Nb2MoRuN2 (P4mm)

This crystal was derived from Ta2MoRuN2 (P4mm; itself made from TaMoN by substitution) by replacing Ta by Nb.

Method
Structure relaxed by PBE in the program GPAW. Also run on that structure: MS2 (VASP). Relaxed separately: the machine-learned potential PET-OMAD-S.

Computing times, on virtual CPUs of a shared server
Method | k-points | One run
PBE (GPAW) | 13×13×5 | 2.9 min on 6 CPUs
MS2 (VASP) | 13×13×5 | not given
PET-OMAD-S | n/a | under 1 s on 1 CPU
One run is the wall time to compute the 6-atom cell from scratch, at fixed geometry with those k-points, plus any analysis of its bands, orbitals and charges, which differs between methods.

The density of states is a broadened average over interpolated bands, and can be 20% or more from the value at the Fermi level itself.

Structure
The crystal is tetragonal (P4mm). Its primitive cell in POSCAR format:
Nb2MoRuN2
1.0
2.1609 0 2.1609
2.1609 0 -2.1609
0 7.8586 0
N Mo Ru Nb
2 1 1 2
Direct
0 0 0.3698
0.5 0.5 0.6263
0.5 0.5 0.8954
0 0 0.1073
0 0 0.6566
0.5 0.5 0.3446

Properties
Method | Formation energy (eV/atom) | Volume per atom (Å³) | Bulk modulus (GPa) | Density of states at E_F (states/eV per atom)
PBE | −0.707 | 12.23 | n/a | 0.61
PET-OMAD-S | −0.798 | 12.02 | 285 | n/a
MS2 | n/a | n/a | n/a | 0.49

It has no band gap in PBE, and the states at the Fermi level are mainly Ru d, Nb d and Mo d.

Stability
At 0 K, PET-OMAD-S finds no imaginary vibration in a supercell of 24 atoms.